Relaxed structures: Ta2Se5

Sheets with different numbers of (001) layers were taken from layered Ta2Se5, stacked as in the bulk. Each sheet stands free in vacuum, and its atoms and in-plane lattice relaxed.

Ta2Se5 (Pmmn), relaxed in PBE+D3(BJ) (VASP):
{"group": "Pmmn", "origin": 2, "cell": {"a": 4.72, "b": 15.265, "c": 6.051}, "sites": [["Se", "2a", 0.25, 0.25, 0.0402], ["Se", "4e", 0.25, 0.1056, 0.5115], ["Se", "4e", 0.25, 0.5734, 0.954], ["Ta", "4e", 0.25, 0.0991, 0.8868]]}

A sheet of Ta2Se5 (Pmmn), 1 layer, relaxed in PBE+D3(BJ) (VASP):
14
Lattice="4.6279 0 0 0 15.3312 0 0 0 18.896" pbc="T T F"
Se 2.314 5.84 6.749
Se 2.314 9.492 6.749
Se 0 0 8.819
Se 2.314 2.734 8.895
Se 2.314 12.597 8.895
Ta 2.314 5.419 8.981
Ta 2.314 9.912 8.981
Ta 0 2.246 9.915
Ta 0 13.085 9.915
Se 0 4.932 10.001
Se 0 10.399 10.001
Se 2.314 7.666 10.077
Se 0 1.826 12.147
Se 0 13.505 12.147

A sheet of Ta2Se5 (Pmmn), 2 layers, relaxed in PBE+D3(BJ) (VASP):
28
Lattice="4.6777 0 0 0 15.2461 0 0 0 24.8776" pbc="T T F"
Se 2.339 5.636 6.473
Se 2.339 9.61 6.473
Ta 2.339 5.355 8.726
Ta 2.339 9.891 8.726
Se 0 0 8.929
Se 2.339 2.685 8.945
Se 2.339 12.561 8.945
Se 0 4.928 9.722
Se 2.339 7.623 9.738
Se 0 10.318 9.722
Ta 0 2.276 9.957
Ta 0 12.97 9.957
Se 0 2.1 12.224
Se 0 13.146 12.224
Se 2.339 5.523 12.654
Se 2.339 9.723 12.654
Ta 2.339 5.347 14.92
Ta 2.339 9.899 14.92
Se 0 0 15.14
Se 2.339 2.695 15.156
Se 2.339 12.551 15.156
Se 0 4.938 15.933
Se 2.339 7.623 15.949
Se 0 10.308 15.933
Ta 0 2.268 16.152
Ta 0 12.978 16.152
Se 0 1.987 18.405
Se 0 13.259 18.405
